Relaxed structures: Cd4Te3Se

In Cd4Te3Se, every Cd atom was replaced by Mg, Zn, Hg or Pb. Each began in the structure of Cd4Te3Se, and the atoms and the lattice relaxed within its symmetry.

Mg4Te3Se (P-43m), relaxed in LDA (VASP):
{"group": "P-43m", "cell": {"a": 6.255}, "sites": [["Mg", "4e", 0.2387, 0.2387, 0.7613], ["Se", "1a", 0, 0, 0], ["Te", "3c", 0, 0.5, 0.5]]}

Zn4Te3Se (P-43m), relaxed in LDA (VASP):
{"group": "P-43m", "cell": {"a": 5.901}, "sites": [["Se", "1a", 0, 0, 0], ["Te", "3c", 0, 0.5, 0.5], ["Zn", "4e", 0.2406, 0.2406, 0.7594]]}

Pb4Te3Se (P-43m), unstable to distortion according to a learned potential, relaxed in LDA (VASP):
{"group": "P-43m", "cell": {"a": 7.026}, "sites": [["Pb", "4e", 0.2388, 0.2388, 0.7612], ["Se", "1a", 0, 0, 0], ["Te", "3c", 0, 0.5, 0.5]]}

Hg4Te3Se (P-43m), held on the lattice of Cd4Te3Se, relaxed in LDA (VASP):
{"group": "P-43m", "cell": {"a": 6.324}, "sites": [["Hg", "4e", 0.2422, 0.2422, 0.7578], ["Se", "1a", 0, 0, 0], ["Te", "3c", 0, 0.5, 0.5]]}
